Computed properties of YTeH (C2/m)

This crystal was built from InTeH (P-1) by replacing In by Ga, then replacing Ga by Y.

Structure relaxed by rVV10 in our DFT code. Also run on that structure: the hybrid HSE06 (VASP) and the hybrid PBE0-1/3+SOC (our DFT code).

Computing times, on virtual CPUs of a shared AMD EPYC server
Method | k-points | One run
rVV10 (our DFT code) | 6×6×2 | 38 s on 1 CPU
r2SCAN+rVV10 (VASP) | 6×6×2 | not given
TASK (VASP) | 6×6×2 | not given
HSE06 (VASP) | 3×3×1 | not given
PBE0-1/3+SOC (our DFT code) | 3×3×1 | 3 min on 1 CPU
One run is the wall time to compute the 6-atom cell from scratch, at fixed geometry with those k-points, plus any analysis of its bands, orbitals and charges, which differs between methods.

An atom moved by 1.0 Å as the cell relaxed, so its bonds may not be those that it was built with. The cell's proportions changed by 28% as it relaxed. PBE0-1/3 is a global hybrid on PBE, with a third of exact exchange in place of PBE0's quarter. PBE0-1/3 typically makes a semiconductor's gap 1.1 eV too wide. The geometry comes from the rVV10 functional, which tends to make lattice constants too large, by up to about 3%.

{"space_group": "C2/m (No. 12)", "abc_angstrom": [7.509, 4.335, 11.76], "angles": [90, 101.25, 90], "sites": [["H", "4i", 0.9687, 0, 0.0213], ["Y", "4i", 0.1258, 0, 0.3658], ["Te", "4i", 0.7499, 0, 0.2273]]}

Y has 3 Te at 2.97 Å.

Band gap (eV): rVV10 gives 0.47, HSE06 gives 0.89, PBE0-1/3+SOC gives 1.75
Formation energy (eV/atom): rVV10 gives −0.472
Volume per atom (Å³): rVV10 gives 31.29
Bulk modulus (GPa): rVV10 gives 10
Shear modulus (GPa): rVV10 gives 5
Highest TO phonon at Γ (cm⁻¹): rVV10 gives 4244

In rVV10 the gap is indirect; the valence edge is mainly Te p and Y d. r2SCAN+rVV10 in the program VASP disagrees on the formation energy, giving −0.624 eV/atom. Local-orbital LDA in the program CP2K has no result, as its relaxation didn't settle in 14 steps.

A sample of this composition has been made, with a cell that fits P-6m2 (quoted by Wikipedia contributors (n.d.)).

At 0 K, rVV10 finds no imaginary vibration at the zone centre, though r2SCAN+rVV10 in the program VASP finds it unstable, with imaginary vibration at the zone centre (down to 118i cm⁻¹).